Relaxed structures: Be2Cd2HgTe5

In Be2Cd2HgTe5, one Te atom in 15 (next to 1 Cd and 3 Hg) was replaced by Cl, As or Sb. All runs used one cell of 30 atoms, in which the atoms and the lattice relaxed.

Be2Cd2HgTe5 (Cm), relaxed in LDA:
{"group": "Cm", "cell": {"a": 7.416, "b": 4.284, "c": 17.997, "beta": 97.89}, "sites": [["Be", "2a", 0.0956, 0.5, 0.7866], ["Be", "2a", 0.2042, 0, 0.613], ["Cd", "2a", 0.3052, 0.5, 0.4153], ["Cd", "2a", 0.4929, 0.5, 0.9789], ["Hg", "2a", 0.3985, 0, 0.196], ["Te", "2a", 0.0504, 0.5, 0.6516], ["Te", "2a", 0.1599, 0, 0.4792], ["Te", "2a", 0.254, 0.5, 0.262], ["Te", "2a", 0.3477, 0, 0.043], ["Te", "2a", 0.4416, 0.5, 0.8244]]}

Cl substituting for Te (next to 1 Cd and 3 Hg) in Be2Cd2HgTe5 (Cm), 1 in 15, relaxed in LDA:
30
Lattice="-6.315 3.5789 0.0042 6.3732 3.6795 -0.0085 -2.1064 -1.2161 -17.9941" pbc="T T T"
Te -2.007 1.267 -17.222
Te 0.152 4.887 -17.226
Te 2.246 1.297 -17.127
Hg -2.048 0.447 -14.555
Hg -0.578 5.261 -14.559
Hg 2.277 1.315 -14.331
Te -2.08 3.216 -13.384
Te 1.803 3.849 -13.389
Cl 0.26 0.15 -12.759
Cd -2.118 3.572 -10.679
Cd 2.092 3.638 -10.683
Cd 0.007 0.004 -10.305
Te 4.184 2.415 -9.435
Te -4.141 2.336 -9.338
Te 0.011 2.504 -9.342
Be -4.18 2.38 -6.964
Be 0.029 2.448 -6.968
Be 4.238 2.447 -7.023
Te -2.08 1.191 -6.271
Te 2.138 1.234 -6.278
Te 0.05 4.862 -6.276
Be -2.073 1.199 -3.863
Be 2.153 1.243 -3.87
Be 0.06 4.864 -3.867
Te 0.03 0.017 -3.17
Te -2.05 3.634 -3.17
Te 2.18 3.667 -3.175
Cd 0.08 0.046 -0.431
Cd 2.244 3.641 -0.421
Cd -2.04 3.702 -0.416

As substituting for Te (next to 1 Cd and 3 Hg) in Be2Cd2HgTe5 (Cm), 1 in 15, spin-polarized, relaxed in LDA:
30
Lattice="-6.3675 3.6816 -0.0024 6.3629 3.6736 0.0048 -2.1311 -1.2304 -17.7807" pbc="T T T"
Te -2.154 1.229 -16.953
Te 2.124 1.226 -16.961
Te -0.017 4.876 -16.951
Hg -1.943 1.125 -14.209
Hg 1.94 1.12 -14.221
Hg -0.002 5.11 -14.206
Te -2.132 3.679 -13.164
Te 2.115 3.669 -13.162
As -0.003 -0.002 -13.087
Cd -0.003 -0.002 -10.55
Cd -2.129 3.677 -10.436
Cd 2.115 3.673 -10.433
Te -0.008 2.423 -9.284
Te -4.274 2.463 -9.286
Te 4.259 2.459 -9.282
Be -0.004 2.446 -6.901
Be -4.252 2.455 -6.904
Be 4.245 2.451 -6.9
Te -2.127 1.226 -6.204
Te 2.12 1.224 -6.204
Te -0.006 4.9 -6.202
Be -2.129 1.225 -3.798
Be 2.117 1.222 -3.798
Be -0.008 4.899 -3.795
Te -0.006 -0.003 -3.117
Te -2.13 3.675 -3.115
Te 2.113 3.673 -3.113
Cd 0.027 0.016 -0.365
Cd 2.115 3.648 -0.362
Cd -2.151 3.689 -0.364

Sb substituting for Te (next to 1 Cd and 3 Hg) in Be2Cd2HgTe5 (Cm), 1 in 15, spin-polarized, relaxed in LDA:
30
Lattice="-6.3888 3.693 -0.0011 6.385 3.6864 0.0022 -2.1328 -1.2314 -17.9116" pbc="T T T"
Te -2.162 1.243 -17.129
Te 2.145 1.238 -17.145
Te -0.009 4.885 -17.128
Hg -2.022 1.176 -14.394
Hg 2.023 1.168 -14.418
Hg 0.004 5.041 -14.393
Te -2.137 3.697 -13.25
Te 2.129 3.68 -13.249
Sb 0.003 0.002 -13.131
Cd -2.135 3.69 -10.509
Cd 2.124 3.686 -10.508
Cd 0 0 -10.436
Te -4.248 2.45 -9.312
Te 4.24 2.448 -9.311
Te -0.006 2.475 -9.311
Be -4.252 2.456 -6.928
Be -0.003 2.47 -6.927
Be 4.248 2.453 -6.927
Te -2.126 1.228 -6.232
Te 2.123 1.226 -6.236
Te -0.004 4.924 -6.231
Be -2.131 1.228 -3.826
Be 2.123 1.226 -3.832
Be -0.006 4.92 -3.825
Te -2.138 3.689 -3.15
Te -0.001 -0.001 -3.144
Te 2.122 3.684 -3.149
Cd 0.034 0.02 -0.392
Cd -2.163 3.702 -0.399
Cd 2.121 3.656 -0.398
